Relaxed structures: W4SeTe7

Biaxial strain was applied to W4SeTe7 in the (001) plane. Positive strain is tensile. Indices refer to the conventional cell of the ordered crystal (Pm). The atoms and the rest of the lattice relaxed, so that the only stress is the imposed one.

W4SeTe7 (Pm), relaxed in PBE+D3(BJ) (VASP):
{"group": "Pm", "cell": {"a": 6.198, "b": 3.461, "c": 13.521, "beta": 91.87}, "sites": [["Se", "1a", 0.6608, 0, 0.1067], ["Te", "1a", 0.189, 0, 0.3977], ["Te", "1a", 0.3012, 0, 0.8612], ["Te", "1a", 0.8568, 0, 0.6595], ["Te", "1b", 0.16, 0.5, 0.1688], ["Te", "1b", 0.3516, 0.5, 0.612], ["Te", "1b", 0.6821, 0.5, 0.3464], ["Te", "1b", 0.7964, 0.5, 0.9019], ["W", "1a", 0.0471, 0, 0.0215], ["W", "1a", 0.5917, 0, 0.4948], ["W", "1b", 0.4154, 0.5, 0.0084], ["W", "1b", 0.948, 0.5, 0.5118]]}

W4SeTe7 (Pm), -3% biaxial strain in the (001) plane, relaxed in PBE+D3(BJ) (VASP):
{"group": "Pm", "cell": {"a": 6.012, "b": 3.357, "c": 14.0, "beta": 90.76}, "sites": [["Se", "1a", 0.662, 0, 0.1069], ["Te", "1a", 0.1909, 0, 0.3965], ["Te", "1a", 0.3094, 0, 0.862], ["Te", "1a", 0.8478, 0, 0.6581], ["Te", "1b", 0.1591, 0.5, 0.1651], ["Te", "1b", 0.3412, 0.5, 0.6145], ["Te", "1b", 0.6834, 0.5, 0.3505], ["Te", "1b", 0.8039, 0.5, 0.9003], ["W", "1a", 0.0499, 0, 0.0201], ["W", "1a", 0.5862, 0, 0.4969], ["W", "1b", 0.4205, 0.5, 0.0069], ["W", "1b", 0.9455, 0.5, 0.5124]]}

W4SeTe7 (Pm), -1.5% biaxial strain in the (001) plane, relaxed in PBE+D3(BJ) (VASP):
{"group": "Pm", "cell": {"a": 6.105, "b": 3.409, "c": 13.801, "beta": 91.37}, "sites": [["Se", "1a", 0.6622, 0, 0.1065], ["Te", "1a", 0.1891, 0, 0.3974], ["Te", "1a", 0.3054, 0, 0.8618], ["Te", "1a", 0.8522, 0, 0.6585], ["Te", "1b", 0.1608, 0.5, 0.1664], ["Te", "1b", 0.3458, 0.5, 0.6133], ["Te", "1b", 0.6819, 0.5, 0.3491], ["Te", "1b", 0.8005, 0.5, 0.9012], ["W", "1a", 0.0494, 0, 0.0207], ["W", "1a", 0.5883, 0, 0.496], ["W", "1b", 0.4185, 0.5, 0.0073], ["W", "1b", 0.9461, 0.5, 0.5124]]}

W4SeTe7 (Pm), +1.5% biaxial strain in the (001) plane, relaxed in PBE+D3(BJ) (VASP):
{"group": "Pm", "cell": {"a": 6.291, "b": 3.513, "c": 13.283, "beta": 91.98}, "sites": [["Se", "1a", 0.6575, 0, 0.1062], ["Te", "1a", 0.1914, 0, 0.3986], ["Te", "1a", 0.2985, 0, 0.8599], ["Te", "1a", 0.8606, 0, 0.661], ["Te", "1b", 0.157, 0.5, 0.1696], ["Te", "1b", 0.3554, 0.5, 0.6116], ["Te", "1b", 0.6835, 0.5, 0.3453], ["Te", "1b", 0.7936, 0.5, 0.902], ["W", "1a", 0.0441, 0, 0.0211], ["W", "1a", 0.5953, 0, 0.495], ["W", "1b", 0.4127, 0.5, 0.0083], ["W", "1b", 0.9503, 0.5, 0.5121]]}

W4SeTe7 (Pm), +3% biaxial strain in the (001) plane, relaxed in PBE+D3(BJ) (VASP):
{"group": "Pm", "cell": {"a": 6.384, "b": 3.565, "c": 13.104, "beta": 92.02}, "sites": [["Se", "1a", 0.6545, 0, 0.1049], ["Te", "1a", 0.1927, 0, 0.3999], ["Te", "1a", 0.2972, 0, 0.8586], ["Te", "1a", 0.8629, 0, 0.6625], ["Te", "1b", 0.1547, 0.5, 0.1689], ["Te", "1b", 0.3577, 0.5, 0.6118], ["Te", "1b", 0.6844, 0.5, 0.3457], ["Te", "1b", 0.7926, 0.5, 0.9019], ["W", "1a", 0.0424, 0, 0.0199], ["W", "1a", 0.5973, 0, 0.496], ["W", "1b", 0.4115, 0.5, 0.0074], ["W", "1b", 0.9519, 0.5, 0.5131]]}

W4SeTe7 (Pm), +3% biaxial strain in the (001) plane, other dimensions held, relaxed in PBE+D3(BJ) (VASP):
{"group": "Pm", "cell": {"a": 6.384, "b": 3.565, "c": 13.518, "beta": 91.93}, "sites": [["Se", "1a", 0.6593, 0, 0.1045], ["Te", "1a", 0.1872, 0, 0.4001], ["Te", "1a", 0.3026, 0, 0.8647], ["Te", "1a", 0.8581, 0, 0.6561], ["Te", "1b", 0.1597, 0.5, 0.167], ["Te", "1b", 0.3517, 0.5, 0.6078], ["Te", "1b", 0.6793, 0.5, 0.3482], ["Te", "1b", 0.7988, 0.5, 0.9059], ["W", "1a", 0.0485, 0, 0.0221], ["W", "1a", 0.5919, 0, 0.4942], ["W", "1b", 0.4167, 0.5, 0.0095], ["W", "1b", 0.9462, 0.5, 0.5105]]}
